Mg2ZrS4 (C2/m)

Mg2ZrS4 was built from Mg2ZrO4 (C2/m) by replacing O by S.

We optimised the atoms and lattice with plane-wave r2SCAN in our DFT code, keeping the symmetry. We then ran the hybrid HSE06 (VASP) on the result. For comparison we relaxed it with PBEsol (our DFT code).

Computing times, on virtual CPUs of a shared AMD EPYC server
Method | k-points | One run
r2SCAN (our DFT code) | 9×9×6 | 84 s on 1 CPU
PBEsol (our DFT code) | 9×9×6 | 45 s on 1 CPU
r2SCAN+D3(BJ)-ATM (our DFT code) | 9×9×6 | 53 s on 1 CPU
M05 (VASP) | 5×5×3 | not given
HSE06 (VASP) | 5×5×3 | not given
One run is the wall time to compute the 7-atom cell from scratch, at fixed geometry with those k-points, plus any analysis of its bands, orbitals and charges, which differs between methods.

The formation energy's elemental references include the S8 molecule.

{"space_group": "C2/m (No. 12)", "abc_angstrom": [13.528, 3.913, 6.311], "angles": [90, 105.3, 90], "sites": [["S", "4i", 0.1748, 0, 0.2795], ["S", "4i", 0.4459, 0, 0.2145], ["Mg", "4i", 0.3622, 0, 0.522], ["Zr", "2a", 0, 0, 0]]}

Mg has 5 S at 2.45 to 2.69 Å; Zr has 6 S at 2.55 to 2.59 Å.

Property | Method and value
Band gap (eV) | r2SCAN gives 1.59, HSE06 gives 2.16, PBEsol gives 1.17
Formation energy (eV/atom) | r2SCAN gives −1.661, PBEsol gives −1.433
Volume per atom (Å³) | r2SCAN gives 23.02, PBEsol gives 22.42
Mean static permittivity | r2SCAN gives 23.8
Bulk modulus (GPa) | PBEsol gives 46
Harmonic-mean hole mass (m_e) | r2SCAN gives 0.48, PBEsol gives 0.46

In r2SCAN the gap is nearly direct; the valence edge is mainly S p; the conduction edge is mainly Zr d. M05 typically makes a semiconductor's gap 0.8 eV too wide. The hybrid M05 in the program VASP disagrees on the band gap, giving 3.14 eV.

At 0 K, r2SCAN finds no imaginary vibration at the zone centre.